Relaxed structures: InAl3As3Sb

One point defect at a time was put into InAl3As3Sb: Sb-on-As antisite (next to 3 Al and 1 In); As vacancy (next to 4 Al); In vacancy. The perfect cell has 32 atoms. Its lattice was held, and the atoms relaxed.

InAl3As3Sb (Pm), relaxed in r2SCAN:
{"group": "Pm", "cell": {"a": 5.892, "b": 4.176, "c": 8.349, "beta": 90.2}, "sites": [["Al", "1a", 0.0078, 0, 0.0069], ["Al", "1a", 0.9726, 0, 0.494], ["Al", "1b", 0.5091, 0.5, 0.236], ["As", "1a", 0.7434, 0, 0.241], ["As", "1a", 0.7785, 0, 0.7574], ["As", "1b", 0.2387, 0.5, 0.0131], ["In", "1b", 0.5082, 0.5, 0.7633], ["Sb", "1b", 0.2417, 0.5, 0.4882]]}

InAl3As3Sb (Pm), relaxed in PBEsol:
{"group": "Pm", "cell": {"a": 5.872, "b": 4.17, "c": 8.333, "beta": 90.19}, "sites": [["Al", "1a", 0.008, 0, 0.0069], ["Al", "1a", 0.9724, 0, 0.4939], ["Al", "1b", 0.5095, 0.5, 0.236], ["As", "1a", 0.7435, 0, 0.2409], ["As", "1a", 0.7778, 0, 0.7575], ["As", "1b", 0.2385, 0.5, 0.0128], ["In", "1b", 0.5082, 0.5, 0.7635], ["Sb", "1b", 0.2421, 0.5, 0.4885]]}

InAl3As3Sb (Pm), relaxed in r2SCAN+D3(BJ):
{"group": "Pm", "cell": {"a": 5.863, "b": 4.156, "c": 8.31, "beta": 90.19}, "sites": [["Al", "1a", 0.008, 0, 0.007], ["Al", "1a", 0.9722, 0, 0.4938], ["Al", "1b", 0.5095, 0.5, 0.2359], ["As", "1a", 0.7434, 0, 0.2408], ["As", "1a", 0.7787, 0, 0.7575], ["As", "1b", 0.2384, 0.5, 0.0133], ["In", "1b", 0.508, 0.5, 0.7635], ["Sb", "1b", 0.2418, 0.5, 0.4881]]}

A neutral Sb-on-As antisite (next to 3 Al and 1 In) in InAl3As3Sb (Pm), 32-atom cell, relaxed in r2SCAN:
32
Lattice="5.8778 0 -8.3386 5.892 -8.3514 0.0101 -5.892 -8.3514 -0.0101" pbc="T T T"
Al 5.827 -16.686 -8.281
Al 5.827 -12.544 -8.281
Al 5.911 -8.47 -8.284
Al 5.911 -4.057 -8.284
As 4.472 -14.615 -8.234
As 4.47 -10.477 -8.23
Sb 4.473 -6.264 -8.243
As 4.47 -2.05 -8.23
Al 2.893 -10.431 -6.362
Al 8.785 -10.447 -6.352
Al 8.781 -6.264 -6.374
As 1.528 -12.511 -6.318
As 7.365 -12.508 -6.306
As 1.473 -8.371 -6.316
As 7.42 -8.368 -6.308
Al 2.787 -6.264 -6.269
Sb 4.467 -14.615 -4.289
Sb 4.462 -10.438 -4.267
Sb 4.462 -2.09 -4.267
Al 0.144 -12.52 -4.234
Al 0.143 -8.363 -4.214
Al 6.036 -8.359 -4.224
Sb 4.458 -6.264 -4.241
Al 0.143 -4.164 -4.214
In 2.811 -14.615 -2.071
As 1.274 -12.506 -2.037
In 2.913 -10.456 -1.981
In -2.979 -10.422 -1.991
As 1.332 -8.373 -2.038
As 7.166 -8.372 -2.027
In 2.893 -6.264 -1.958
As 1.332 -4.154 -2.038

A neutral Sb-on-As antisite (next to 3 Al and 1 In) in InAl3As3Sb (Pm), 32-atom cell, relaxed in PBEsol:
32
Lattice="5.8587 0 -8.3236 5.8722 -8.3401 0.0096 -5.8722 -8.3401 -0.0096" pbc="T T T"
Al 5.807 -16.663 -8.266
Al 5.807 -12.528 -8.266
Al 5.891 -8.459 -8.269
Al 5.891 -4.051 -8.269
As 4.458 -14.595 -8.221
As 4.454 -10.463 -8.218
Sb 4.461 -6.255 -8.228
As 4.454 -2.047 -8.218
Al 2.881 -10.416 -6.35
Al 8.749 -6.255 -6.363
As 1.524 -12.495 -6.306
As 7.34 -12.49 -6.296
Al 8.753 -10.434 -6.341
As 1.468 -8.36 -6.306
As 7.396 -8.355 -6.297
Al 2.775 -6.255 -6.258
Sb 4.45 -14.595 -4.279
Sb 4.445 -10.423 -4.257
Sb 4.445 -2.087 -4.257
Al 0.145 -12.503 -4.227
Al 0.144 -8.352 -4.206
Al 6.017 -8.347 -4.218
Sb 4.442 -6.255 -4.232
Al 0.144 -4.159 -4.206
In 2.802 -14.595 -2.066
As 1.274 -12.488 -2.033
In -2.969 -10.409 -1.986
In 2.903 -10.442 -1.977
As 1.332 -8.361 -2.034
As 7.146 -8.362 -2.024
In 2.884 -6.255 -1.953
As 1.332 -4.149 -2.034

A neutral Sb-on-As antisite (next to 3 Al and 1 In) in InAl3As3Sb (Pm), 32-atom cell, relaxed in r2SCAN+D3(BJ):
32
Lattice="5.8494 0 -8.3002 5.8635 -8.3119 0.01 -5.8635 -8.3119 -0.01" pbc="T T T"
Al 5.798 -16.606 -8.242
As 4.451 -14.546 -8.195
Al 5.798 -12.486 -8.242
As 4.449 -10.428 -8.19
Al 5.882 -8.431 -8.246
Sb 4.452 -6.234 -8.204
Al 5.882 -4.037 -8.246
As 4.449 -2.04 -8.19
As 1.522 -12.453 -6.289
As 7.329 -12.448 -6.279
Al 2.876 -10.381 -6.333
Al 8.739 -10.398 -6.323
As 1.466 -8.332 -6.289
As 7.385 -8.327 -6.279
Al 8.737 -6.234 -6.345
Al 2.771 -6.234 -6.24
Sb 4.446 -14.546 -4.27
Al 0.145 -12.46 -4.216
Sb 4.439 -10.388 -4.249
Al 0.145 -8.324 -4.195
Al 6.009 -8.32 -4.206
Sb 4.436 -6.234 -4.222
Al 0.145 -4.144 -4.195
Sb 4.439 -2.08 -4.249
In 2.797 -14.546 -2.062
As 1.266 -12.446 -2.027
In -2.962 -10.372 -1.98
In 2.901 -10.408 -1.97
As 1.325 -8.335 -2.028
As 7.129 -8.334 -2.017
As 1.325 -4.133 -2.028
In 2.879 -6.234 -1.948

A neutral As vacancy (next to 4 Al) in InAl3As3Sb (Pm), 32-atom cell, spin-polarized, relaxed in r2SCAN:
31
Lattice="5.8778 0 -8.3386 5.892 -8.3514 0.0101 -5.892 -8.3514 -0.0101" pbc="T T T"
Al 5.776 -8.351 -8.31
As 4.489 -14.588 -8.189
Al 5.832 -12.457 -8.235
Al 5.832 -4.246 -8.235
As 4.489 -2.115 -8.189
As 4.353 -10.399 -8.113
As 4.353 -6.304 -8.113
As 7.384 -8.351 -6.362
As 7.393 -12.455 -6.281
Al 8.806 -10.398 -6.288
Al 8.806 -6.305 -6.288
As 7.393 -4.248 -6.281
Al 2.664 -10.383 -6.201
Al 2.664 -6.32 -6.201
Al 0.693 -8.351 -4.635
Sb -1.265 -10.295 -4.299
Al 6.017 -8.351 -4.27
Sb -1.265 -6.408 -4.299
Al 0.13 -12.516 -4.208
Sb 4.433 -10.447 -4.23
Sb 4.433 -6.256 -4.23
Al 0.13 -4.187 -4.208
As 1.272 -8.351 -2.097
As 7.256 -8.351 -2.102
As 1.305 -12.54 -2.001
In -2.914 -10.452 -2.006
In -2.914 -6.251 -2.006
As 1.305 -4.163 -2.001
In 2.865 -10.423 -1.937
In 2.865 -6.279 -1.937
Al 5.595 -8.351 -0.346

A neutral As vacancy (next to 4 Al) in InAl3As3Sb (Pm), 32-atom cell, spin-polarized, relaxed in PBEsol:
31
Lattice="5.8587 0 -8.3236 5.8722 -8.3401 0.0096 -5.8722 -8.3401 -0.0096" pbc="T T T"
Al 5.747 -8.34 -8.316
As 4.479 -14.563 -8.164
Al 5.809 -12.429 -8.217
Al 5.809 -4.251 -8.217
As 4.479 -2.117 -8.164
As 4.32 -10.378 -8.08
As 4.32 -6.302 -8.08
As 7.354 -8.34 -6.368
As 7.371 -12.447 -6.265
Al 8.781 -10.381 -6.262
Al 8.781 -6.3 -6.262
As 7.371 -4.233 -6.265
Al 2.609 -10.328 -6.181
Al 2.609 -6.353 -6.181
Al 0.779 -8.34 -4.7
Sb -1.238 -10.244 -4.284
Al 5.993 -8.34 -4.271
Sb -1.238 -6.436 -4.284
Al 0.125 -12.487 -4.202
Sb 4.402 -10.435 -4.227
Sb 4.402 -6.245 -4.227
Al 0.125 -4.193 -4.202
As 1.257 -8.34 -2.129
As 7.242 -8.34 -2.108
As 1.305 -12.521 -2
In -2.898 -10.437 -1.998
In -2.898 -6.244 -1.998
As 1.305 -4.159 -2
In 2.859 -10.398 -1.922
In 2.859 -6.282 -1.922
Al 5.598 -8.34 -0.329

A neutral As vacancy (next to 4 Al) in InAl3As3Sb (Pm), 32-atom cell, spin-polarized, relaxed in r2SCAN+D3(BJ):
31
Lattice="5.8494 0 -8.3002 5.8635 -8.3119 0.01 -5.8635 -8.3119 -0.01" pbc="T T T"
Al 5.746 -8.312 -8.279
Al 5.8 -12.394 -8.194
Al 5.8 -4.23 -8.194
As 4.473 -14.519 -8.145
As 4.325 -10.346 -8.069
As 4.325 -6.278 -8.069
As 4.473 -2.105 -8.145
As 7.359 -12.399 -6.252
Al 8.763 -10.349 -6.256
As 7.347 -8.312 -6.338
Al 8.763 -6.275 -6.256
As 7.359 -4.225 -6.252
Al 2.634 -10.317 -6.17
Al 2.634 -6.306 -6.17
Al 0.714 -8.312 -4.642
Sb -1.251 -10.238 -4.281
Al 5.987 -8.312 -4.254
Sb -1.251 -6.386 -4.281
Al 0.129 -12.457 -4.19
Sb 4.406 -10.398 -4.213
Sb 4.406 -6.226 -4.213
Al 0.129 -4.167 -4.19
As 1.262 -8.312 -2.099
As 7.224 -8.312 -2.094
As 1.296 -12.481 -1.99
In -2.895 -10.403 -1.998
In -2.895 -6.22 -1.998
As 1.296 -4.143 -1.99
In 2.854 -10.372 -1.922
In 2.854 -6.252 -1.922
Al 5.58 -8.312 -0.335

A neutral In vacancy in InAl3As3Sb (Pm), 32-atom cell, relaxed in r2SCAN:
31
Lattice="5.8778 0 -8.3386 5.892 -8.3514 0.0101 -5.892 -8.3514 -0.0101" pbc="T T T"
Al 5.842 -16.668 -8.303
Al 5.842 -12.562 -8.303
Al 5.822 -8.341 -8.335
Al 5.822 -4.186 -8.335
As 4.476 -10.467 -8.248
As 4.476 -2.06 -8.248
As 4.446 -6.264 -8.136
Al 8.755 -6.264 -6.579
Al 2.889 -10.456 -6.372
Al 8.781 -10.423 -6.362
As 7.37 -8.335 -6.351
As 7.37 -4.192 -6.351
As 1.501 -8.358 -6.307
As 1.501 -4.17 -6.307
Al 2.873 -6.264 -6.217
Sb 4.416 -14.615 -4.384
Al 0.168 -12.587 -4.2
Sb 4.47 -10.408 -4.241
Al 0.172 -8.328 -4.186
Al 6.06 -8.291 -4.19
Al 0.172 -4.199 -4.186
Sb 4.47 -2.119 -4.241
Sb 4.33 -6.264 -3.89
As 1.361 -12.464 -2.025
In 2.866 -10.255 -1.968
As 7.253 -8.414 -2.015
As 1.348 -8.088 -2.037
In -2.971 -6.264 -1.979
As 1.348 -4.44 -2.037
In 2.866 -2.273 -1.968
As 4.473 -6.264 -0.144

A neutral In vacancy in InAl3As3Sb (Pm), 32-atom cell, relaxed in PBEsol:
31
Lattice="5.8587 0 -8.3236 5.8722 -8.3401 0.0096 -5.8722 -8.3401 -0.0096" pbc="T T T"
Al 5.82 -16.634 -8.295
Al 5.82 -12.556 -8.295
As 4.464 -10.453 -8.245
As 4.464 -2.057 -8.245
As 4.43 -6.255 -8.105
Al 8.729 -6.255 -6.606
Al 2.881 -10.44 -6.361
Al 8.753 -10.411 -6.351
As 1.49 -8.344 -6.291
As 7.343 -8.32 -6.344
As 1.49 -4.167 -6.291
As 7.343 -4.19 -6.344
Al 2.865 -6.255 -6.17
Sb 4.394 -14.595 -4.394
Al 0.157 -12.611 -4.192
Sb 4.46 -10.382 -4.228
Al 0.182 -8.315 -4.155
Al 6.029 -8.239 -4.182
Al 0.182 -4.195 -4.155
Sb 4.46 -2.128 -4.228
Sb 4.234 -6.255 -3.753
As 1.366 -12.439 -2.027
In 2.844 -10.214 -1.968
As 7.238 -8.411 -2.018
As 1.4 -7.985 -2.031
In -2.956 -6.255 -1.973
As 1.4 -4.525 -2.031
In 2.844 -2.296 -1.968
As 4.427 -6.255 -0.238
Al -0.047 -8.325 -0.016
Al -0.047 -4.185 -0.016

A neutral In vacancy in InAl3As3Sb (Pm), 32-atom cell, relaxed in r2SCAN+D3(BJ):
31
Lattice="5.8494 0 -8.3002 5.8635 -8.3119 0.01 -5.8635 -8.3119 -0.01" pbc="T T T"
Al 5.815 -16.585 -8.269
Al 5.815 -12.506 -8.269
As 4.457 -10.418 -8.211
As 4.457 -2.05 -8.211
As 4.422 -6.234 -8.086
Al 8.712 -6.234 -6.571
Al 2.874 -10.406 -6.343
Al 8.737 -10.374 -6.333
As 1.491 -8.317 -6.277
As 7.333 -8.294 -6.324
As 1.491 -4.151 -6.277
As 7.333 -4.174 -6.324
Al 2.856 -6.234 -6.171
Sb 4.387 -14.546 -4.377
Al 0.17 -12.535 -4.178
Sb 4.45 -10.357 -4.22
Al 0.172 -8.285 -4.161
Al 6.033 -8.245 -4.168
Al 0.172 -4.183 -4.161
Sb 4.45 -2.111 -4.22
Sb 4.294 -6.234 -3.83
As 1.362 -12.398 -2.015
In 2.85 -10.188 -1.958
As 7.225 -8.382 -2.005
As 1.352 -8.012 -2.026
In -2.953 -6.234 -1.968
As 1.352 -4.456 -2.026
In 2.85 -2.28 -1.958
As 4.44 -6.234 -0.187
Al -0.056 -8.299 0
Al -0.056 -4.168 0
